Ag3CuSn4 (P-3m1)

Ag3CuSn4 was modelled from Au3CuSn4 (P-3m1; itself made from AuSn by substitution) by replacing Au by Ag.

How was it computed?
Our DFT code relaxed the cell in PBE, with our DFT code's soft PAW datasets, plane waves to 420 eV, Gaussian smearing of 0.1 eV. A copy was also relaxed with the machine-learned potential PET-OMat-S, r2SCAN (our DFT code) and PBEsol (VASP).

Computing times, on virtual CPUs of a shared Intel Xeon (Granite Rapids) server
Method | k-points | One run
PBE (our DFT code) | 9×9×3 | 58 s on 1 CPU
PBEsol (VASP) | 9×9×3 | not given
r2SCAN (our DFT code) | 9×9×3 | 40 s on 1 CPU
PET-OMat-S | n/a | under 1 s on 1 CPU
One run is the wall time to compute the 8-atom cell from scratch, at fixed geometry with those k-points, plus any analysis of its bands, orbitals and charges, which differs between methods.

The density of states is a broadened average over interpolated bands, and can be 20% or more from the value at the Fermi level itself. PBE: This metal's shear constants change too much with the k-mesh or smearing to give.

What does the calculation predict?
Property | PBE | PET-OMat-S | r2SCAN | PBEsol
Formation energy (eV/atom) | 0.016 | 0.024 | n/a | −0.030
Volume per atom (Å³) | 22.73 | 23.01 | 21.96 | 21.34
Bulk modulus (GPa) | 64 | n/a | n/a | n/a
Density of states at E_F (states/eV per atom) | 0.38 | n/a | 0.37 | 0.37
Highest phonon at Γ (cm⁻¹) | 189 | 177 | 198 | n/a

It has no band gap in PBE.

What is known of its stability?
At 0 K, PBE finds no imaginary vibration at the zone centre, though PET-OMat-S finds almost no stiffness against one strain.

Where are the atoms?
{"space_group": "P-3m1 (No. 164)", "abc_angstrom": [4.364, 4.364, 11.021], "angles": [90, 90, 120], "sites": [["Cu", "1b", 0, 0, 0.5], ["Sn", "2d", 0.6667, 0.3333, 0.3947], ["Sn", "2d", 0.3333, 0.6667, 0.1266], ["Ag", "2c", 0, 0, 0.2586], ["Ag", "1a", 0, 0, 0]]}